Computed properties of Pt3ZnS4O2 (Amm2)

This crystal was modelled from Pt3ZnO6 (Cmmm) by replacing 66.7% of the O by S in an ordered pattern.

How was it computed?
Structure relaxed by PBE in a DFT program. Also run on that structure: r2SCAN. Relaxed separately: the machine-learned potential SevenNet-0.

Computing times, on virtual CPUs of a shared Intel Xeon (Granite Rapids) server
Method | k-points | One run
PBE | 6×6×10 | 4.7 min on 1 CPU
r2SCAN | 6×6×10 | 5.7 min on 1 CPU
SevenNet-0 | n/a | under 1 s on 1 CPU
One run is the wall time to compute the 10-atom cell from scratch, at fixed geometry with those k-points, plus any analysis of its bands, orbitals and charges, which differs between methods.

The density of states is a broadened average over interpolated bands, and can be 20% or more from the value at the Fermi level itself. The formation energy's elemental references include the S8 molecule.

Where are the atoms?
The crystal is orthorhombic (Amm2). Its primitive cell in JSON:
{"lattice_angstrom": [[4.1971, -5.5063, 0.0], [4.1971, 5.5063, 0.0], [0.0, 0.0, 3.4875]], "species": ["O", "O", "S", "S", "S", "S", "Zn", "Pt", "Pt", "Pt"], "fractional": [[0.0555, 0.3203, 0.0], [0.6797, 0.9445, 0.0], [0.9143, 0.6741, 0.0], [0.3259, 0.0857, 0.0], [0.6608, 0.3392, 0.5], [0.3553, 0.6447, 0.5], [0.5041, 0.4959, 0.0], [0.5088, 0.9954, 0.5], [0.9909, 0.0091, 0.0], [0.0046, 0.4912, 0.5]]}

What does the calculation predict?
Formation energy (eV/atom): PBE gives −0.389, SevenNet-0 gives −0.343
Volume per atom (Å³): PBE gives 16.12, SevenNet-0 gives 16.04
Density of states within 0.4 eV of E_F (states/eV per atom): PBE gives 0.17, r2SCAN gives 0.13

It has no band gap in PBE, and the states at the Fermi level are mainly S p and Pt d.

What is known of its stability?
At 0 K, SevenNet-0 finds it unstable, with imaginary vibration at the zone centre (down to 70i cm⁻¹). Its PBE energy of mixing from Pt3ZnO6 and Pt3ZnS6 in the Cmmm structure is +61 meV/atom.